Relaxed structures: Ag9Cu3Sn4

Biaxial strain was applied to Ag9Cu3Sn4 in the (010) plane. Positive strain is tensile. Indices refer to the conventional cell of the ordered crystal (Pm). The atoms and the rest of the lattice relaxed, so that the only stress is the imposed one.

Ag9Cu3Sn4 (Pm), relaxed in PBEsol (VASP):
{"group": "Pm", "cell": {"a": 5.934, "b": 4.615, "c": 10.007, "beta": 90.58}, "sites": [["Ag", "1a", 0.2513, 0, 0.9229], ["Ag", "1a", 0.4913, 0, 0.6548], ["Ag", "1a", 0.4981, 0, 0.164], ["Ag", "1a", 0.7451, 0, 0.4127], ["Ag", "1a", 0.7506, 0, 0.9138], ["Ag", "1b", 0.0045, 0.5, 0.8366], ["Ag", "1b", 0.0052, 0.5, 0.3444], ["Ag", "1b", 0.7485, 0.5, 0.5856], ["Ag", "1b", 0.7555, 0.5, 0.0866], ["Cu", "1a", 0.2501, 0, 0.4223], ["Cu", "1b", 0.2493, 0.5, 0.0821], ["Cu", "1b", 0.2495, 0.5, 0.5769], ["Sn", "1a", 0.0138, 0, 0.6547], ["Sn", "1a", 0.0151, 0, 0.1684], ["Sn", "1b", 0.4798, 0.5, 0.3393], ["Sn", "1b", 0.4923, 0.5, 0.835]]}

Ag9Cu3Sn4 (Pm), -1.5% biaxial strain in the (010) plane, relaxed in r2SCAN (VASP):
{"group": "Pm", "cell": {"a": 5.941, "b": 4.723, "c": 9.941, "beta": 90.34}, "sites": [["Ag", "1a", 0.2516, 0, 0.9215], ["Ag", "1a", 0.4918, 0, 0.6551], ["Ag", "1a", 0.4978, 0, 0.1652], ["Ag", "1a", 0.746, 0, 0.4123], ["Ag", "1a", 0.7513, 0, 0.9131], ["Ag", "1b", 0.005, 0.5, 0.3437], ["Ag", "1b", 0.0052, 0.5, 0.8359], ["Ag", "1b", 0.7474, 0.5, 0.5863], ["Ag", "1b", 0.7548, 0.5, 0.0871], ["Cu", "1a", 0.2509, 0, 0.4199], ["Cu", "1b", 0.2489, 0.5, 0.0824], ["Cu", "1b", 0.2491, 0.5, 0.5795], ["Sn", "1a", 0.0146, 0, 0.6525], ["Sn", "1a", 0.0154, 0, 0.1674], ["Sn", "1b", 0.4788, 0.5, 0.3409], ["Sn", "1b", 0.4914, 0.5, 0.8372]]}

Ag9Cu3Sn4 (Pm), -1.5% biaxial strain in the (010) plane, relaxed in PBEsol (VASP):
{"group": "Pm", "cell": {"a": 5.845, "b": 4.686, "c": 9.857, "beta": 90.57}, "sites": [["Ag", "1a", 0.2516, 0, 0.9215], ["Ag", "1a", 0.4932, 0, 0.6554], ["Ag", "1a", 0.4988, 0, 0.1647], ["Ag", "1a", 0.7461, 0, 0.4129], ["Ag", "1a", 0.7509, 0, 0.9137], ["Ag", "1b", 0.0041, 0.5, 0.3432], ["Ag", "1b", 0.0041, 0.5, 0.8368], ["Ag", "1b", 0.7484, 0.5, 0.5856], ["Ag", "1b", 0.7541, 0.5, 0.0866], ["Cu", "1a", 0.2509, 0, 0.4204], ["Cu", "1b", 0.2487, 0.5, 0.0825], ["Cu", "1b", 0.2489, 0.5, 0.5789], ["Sn", "1a", 0.0133, 0, 0.6549], ["Sn", "1a", 0.0142, 0, 0.1683], ["Sn", "1b", 0.4807, 0.5, 0.339], ["Sn", "1b", 0.4918, 0.5, 0.8355]]}

Ag9Cu3Sn4 (Pm), -3% biaxial strain in the (010) plane, relaxed in r2SCAN (VASP):
{"group": "Pm", "cell": {"a": 5.85, "b": 4.809, "c": 9.79, "beta": 90.34}, "sites": [["Ag", "1a", 0.2519, 0, 0.9201], ["Ag", "1a", 0.4941, 0, 0.6553], ["Ag", "1a", 0.4995, 0, 0.1653], ["Ag", "1a", 0.7473, 0, 0.4125], ["Ag", "1a", 0.752, 0, 0.913], ["Ag", "1b", 0.0031, 0.5, 0.3428], ["Ag", "1b", 0.0044, 0.5, 0.8369], ["Ag", "1b", 0.747, 0.5, 0.5863], ["Ag", "1b", 0.753, 0.5, 0.0872], ["Cu", "1a", 0.2511, 0, 0.4188], ["Cu", "1b", 0.2489, 0.5, 0.5808], ["Cu", "1b", 0.249, 0.5, 0.0829], ["Sn", "1a", 0.0142, 0, 0.6536], ["Sn", "1a", 0.0153, 0, 0.168], ["Sn", "1b", 0.479, 0.5, 0.3397], ["Sn", "1b", 0.4904, 0.5, 0.837]]}

Ag9Cu3Sn4 (Pm), -3% biaxial strain in the (010) plane, relaxed in PBEsol (VASP):
{"group": "Pm", "cell": {"a": 5.756, "b": 4.775, "c": 9.707, "beta": 90.57}, "sites": [["Ag", "1a", 0.2521, 0, 0.9205], ["Ag", "1a", 0.4954, 0, 0.6557], ["Ag", "1a", 0.5009, 0, 0.165], ["Ag", "1a", 0.7478, 0, 0.4133], ["Ag", "1a", 0.7519, 0, 0.9138], ["Ag", "1b", 0.0018, 0.5, 0.3424], ["Ag", "1b", 0.0031, 0.5, 0.8374], ["Ag", "1b", 0.7476, 0.5, 0.5854], ["Ag", "1b", 0.7521, 0.5, 0.0865], ["Cu", "1a", 0.2513, 0, 0.4193], ["Cu", "1b", 0.2485, 0.5, 0.5802], ["Cu", "1b", 0.2485, 0.5, 0.0825], ["Sn", "1a", 0.0132, 0, 0.656], ["Sn", "1a", 0.0147, 0, 0.169], ["Sn", "1b", 0.4804, 0.5, 0.3378], ["Sn", "1b", 0.4906, 0.5, 0.8351]]}

Ag9Cu3Sn4 (Pm), -4.5% biaxial strain in the (010) plane, relaxed in r2SCAN (VASP):
{"group": "Pm", "cell": {"a": 5.76, "b": 4.921, "c": 9.638, "beta": 90.34}, "sites": [["Ag", "1a", 0.2523, 0, 0.9189], ["Ag", "1a", 0.4964, 0, 0.6553], ["Ag", "1a", 0.5015, 0, 0.1654], ["Ag", "1a", 0.7486, 0, 0.4128], ["Ag", "1a", 0.753, 0, 0.913], ["Ag", "1b", 0.0009, 0.5, 0.3421], ["Ag", "1b", 0.003, 0.5, 0.8378], ["Ag", "1b", 0.7464, 0.5, 0.5862], ["Ag", "1b", 0.751, 0.5, 0.0872], ["Cu", "1a", 0.251, 0, 0.4173], ["Cu", "1b", 0.2493, 0.5, 0.5823], ["Cu", "1b", 0.2493, 0.5, 0.0834], ["Sn", "1a", 0.0141, 0, 0.6546], ["Sn", "1a", 0.0154, 0, 0.1689], ["Sn", "1b", 0.4787, 0.5, 0.3381], ["Sn", "1b", 0.489, 0.5, 0.8366]]}

Ag9Cu3Sn4 (Pm), -4.5% biaxial strain in the (010) plane, relaxed in PBEsol (VASP):
{"group": "Pm", "cell": {"a": 5.667, "b": 4.877, "c": 9.557, "beta": 90.57}, "sites": [["Ag", "1a", 0.2525, 0, 0.9195], ["Ag", "1a", 0.4975, 0, 0.6562], ["Ag", "1a", 0.5022, 0, 0.1656], ["Ag", "1a", 0.7493, 0, 0.4137], ["Ag", "1a", 0.7529, 0, 0.914], ["Ag", "1b", 0.0003, 0.5, 0.3414], ["Ag", "1b", 0.0021, 0.5, 0.8378], ["Ag", "1b", 0.7469, 0.5, 0.5853], ["Ag", "1b", 0.7501, 0.5, 0.0863], ["Cu", "1a", 0.2522, 0, 0.4182], ["Cu", "1b", 0.248, 0.5, 0.0829], ["Cu", "1b", 0.2481, 0.5, 0.5812], ["Sn", "1a", 0.0133, 0, 0.6567], ["Sn", "1a", 0.0145, 0, 0.1697], ["Sn", "1b", 0.4805, 0.5, 0.3367], ["Sn", "1b", 0.4895, 0.5, 0.8349]]}

Ag9Cu3Sn4 (Pm), -4.5% biaxial strain in the (010) plane, other dimensions held, relaxed in r2SCAN (VASP):
{"group": "Pm", "cell": {"a": 5.76, "b": 4.652, "c": 9.638, "beta": 90.34}, "sites": [["Ag", "1a", 0.2514, 0, 0.92], ["Ag", "1a", 0.4933, 0, 0.6557], ["Ag", "1a", 0.4977, 0, 0.1653], ["Ag", "1a", 0.7473, 0, 0.412], ["Ag", "1a", 0.7513, 0, 0.9126], ["Ag", "1b", 0.0046, 0.5, 0.8363], ["Ag", "1b", 0.0048, 0.5, 0.3425], ["Ag", "1b", 0.7479, 0.5, 0.5865], ["Ag", "1b", 0.7529, 0.5, 0.0877], ["Cu", "1a", 0.251, 0, 0.4183], ["Cu", "1b", 0.2489, 0.5, 0.5814], ["Cu", "1b", 0.2493, 0.5, 0.0836], ["Sn", "1a", 0.0138, 0, 0.6533], ["Sn", "1a", 0.0139, 0, 0.167], ["Sn", "1b", 0.4804, 0.5, 0.3407], ["Sn", "1b", 0.4915, 0.5, 0.8372]]}

Ag9Cu3Sn4 (Pm), -4.5% biaxial strain in the (010) plane, other dimensions held, relaxed in PBEsol (VASP):
{"group": "Pm", "cell": {"a": 5.667, "b": 4.615, "c": 9.557, "beta": 90.57}, "sites": [["Ag", "1a", 0.2516, 0, 0.9204], ["Ag", "1a", 0.4944, 0, 0.6562], ["Ag", "1a", 0.4986, 0, 0.1653], ["Ag", "1a", 0.7476, 0, 0.4128], ["Ag", "1a", 0.7512, 0, 0.9133], ["Ag", "1b", 0.0038, 0.5, 0.8365], ["Ag", "1b", 0.004, 0.5, 0.3419], ["Ag", "1b", 0.7485, 0.5, 0.5858], ["Ag", "1b", 0.7522, 0.5, 0.0869], ["Cu", "1a", 0.2514, 0, 0.4191], ["Cu", "1b", 0.2485, 0.5, 0.0832], ["Cu", "1b", 0.2485, 0.5, 0.5805], ["Sn", "1a", 0.0129, 0, 0.6553], ["Sn", "1a", 0.0131, 0, 0.1679], ["Sn", "1b", 0.482, 0.5, 0.3391], ["Sn", "1b", 0.4918, 0.5, 0.8357]]}
